Relaxed structures: Cs2ThCl6

In Cs2ThCl6, one Cs atom in 8 was replaced by K, Rb or Ba. All runs used one cell of 36 atoms, in which the atoms and the lattice relaxed.

Cs2ThCl6 (Fm-3m), relaxed in r2SCAN:
{"group": "Fm-3m", "cell": {"a": 10.829}, "sites": [["Cl", "24e", 0, 0, 0.2478], ["Cs", "8c", 0.25, 0.25, 0.25], ["Th", "4a", 0, 0, 0]]}

Cs2ThCl6 (Fm-3m), relaxed in r2SCAN+D3(BJ)-ATM:
{"group": "Fm-3m", "cell": {"a": 10.712}, "sites": [["Cl", "24e", 0, 0, 0.2503], ["Cs", "8c", 0.25, 0.25, 0.25], ["Th", "4a", 0, 0, 0]]}

K substituting for Cs in Cs2ThCl6 (Fm-3m), 1 in 8, relaxed in r2SCAN:
{"group": "P-43m", "cell": {"a": 10.79}, "sites": [["Cl", "12i", 0.0001, 0.247, 0.247], ["Cl", "12i", 0.2488, 0.2488, 0.5028], ["Cs", "1b", 0.5, 0.5, 0.5], ["Cs", "3c", 0, 0.5, 0.5], ["Cs", "3d", 0, 0, 0.5], ["K", "1a", 0, 0, 0], ["Th", "4e", 0.2482, 0.2482, 0.7518]]}

K substituting for Cs in Cs2ThCl6 (Fm-3m), 1 in 8, relaxed in PBEsol:
{"group": "P-43m", "cell": {"a": 10.657}, "sites": [["Cl", "12i", 0.0012, 0.2472, 0.2472], ["Cl", "12i", 0.2487, 0.2487, 0.5018], ["Cs", "1b", 0.5, 0.5, 0.5], ["Cs", "3c", 0, 0.5, 0.5], ["Cs", "3d", 0, 0, 0.5], ["K", "1a", 0, 0, 0], ["Th", "4e", 0.2482, 0.2482, 0.7518]]}

K substituting for Cs in Cs2ThCl6 (Fm-3m), 1 in 8, relaxed in r2SCAN+D3(BJ)-ATM:
{"group": "P-43m", "cell": {"a": 10.675}, "sites": [["Cl", "12i", 0.0024, 0.247, 0.247], ["Cl", "12i", 0.2489, 0.2489, 0.5002], ["Cs", "1b", 0.5, 0.5, 0.5], ["Cs", "3c", 0, 0.5, 0.5], ["Cs", "3d", 0, 0, 0.5], ["K", "1a", 0, 0, 0], ["Th", "4e", 0.2483, 0.2483, 0.7517]]}

Rb substituting for Cs in Cs2ThCl6 (Fm-3m), 1 in 8, relaxed in r2SCAN:
{"group": "P-43m", "cell": {"a": 10.804}, "sites": [["Cl", "12i", 0.0006, 0.2479, 0.7521], ["Cl", "12i", 0.2491, 0.2491, 0.5027], ["Cs", "1b", 0.5, 0.5, 0.5], ["Cs", "3c", 0, 0.5, 0.5], ["Cs", "3d", 0, 0, 0.5], ["Rb", "1a", 0, 0, 0], ["Th", "4e", 0.2487, 0.2487, 0.7513]]}

Rb substituting for Cs in Cs2ThCl6 (Fm-3m), 1 in 8, relaxed in PBEsol:
{"group": "P-43m", "cell": {"a": 10.668}, "sites": [["Cl", "12i", 0.0004, 0.2482, 0.2482], ["Cl", "12i", 0.2491, 0.2491, 0.5015], ["Cs", "1b", 0.5, 0.5, 0.5], ["Cs", "3c", 0, 0.5, 0.5], ["Cs", "3d", 0, 0, 0.5], ["Rb", "1a", 0, 0, 0], ["Th", "4e", 0.2488, 0.2488, 0.7512]]}

Rb substituting for Cs in Cs2ThCl6 (Fm-3m), 1 in 8, relaxed in r2SCAN+D3(BJ)-ATM:
{"group": "P-43m", "cell": {"a": 10.688}, "sites": [["Cl", "12i", 0.0018, 0.2478, 0.2478], ["Cl", "12i", 0.2491, 0.2491, 0.5002], ["Cs", "1b", 0.5, 0.5, 0.5], ["Cs", "3c", 0, 0.5, 0.5], ["Cs", "3d", 0, 0, 0.5], ["Rb", "1a", 0, 0, 0], ["Th", "4e", 0.2487, 0.2487, 0.7513]]}

Ba substituting for Cs in Cs2ThCl6 (Fm-3m), 1 in 8, spin-polarized, relaxed in r2SCAN:
{"group": "P-43m", "cell": {"a": 10.759}, "sites": [["Ba", "1a", 0, 0, 0], ["Cl", "12i", 0.0039, 0.2355, 0.2355], ["Cl", "12i", 0.2446, 0.2446, 0.5018], ["Cs", "1b", 0.5, 0.5, 0.5], ["Cs", "3c", 0, 0.5, 0.5], ["Cs", "3d", 0, 0, 0.5], ["Th", "4e", 0.2471, 0.2471, 0.7529]]}

Ba substituting for Cs in Cs2ThCl6 (Fm-3m), 1 in 8, spin-polarized, relaxed in PBEsol:
{"group": "P-43m", "cell": {"a": 10.594}, "sites": [["Ba", "1a", 0, 0, 0], ["Cl", "12i", 0.0059, 0.2351, 0.2351], ["Cl", "12i", 0.2446, 0.2446, 0.5014], ["Cs", "1b", 0.5, 0.5, 0.5], ["Cs", "3c", 0, 0.5, 0.5], ["Cs", "3d", 0, 0, 0.5], ["Th", "4e", 0.246, 0.246, 0.754]]}

Ba substituting for Cs in Cs2ThCl6 (Fm-3m), 1 in 8, spin-polarized, relaxed in r2SCAN+D3(BJ)-ATM:
{"group": "P-43m", "cell": {"a": 10.649}, "sites": [["Ba", "1a", 0, 0, 0], ["Cl", "12i", 0.005, 0.2366, 0.2366], ["Cl", "12i", 0.2454, 0.2454, 0.4983], ["Cs", "1b", 0.5, 0.5, 0.5], ["Cs", "3c", 0, 0.5, 0.5], ["Cs", "3d", 0, 0, 0.5], ["Th", "4e", 0.2484, 0.2484, 0.7516]]}
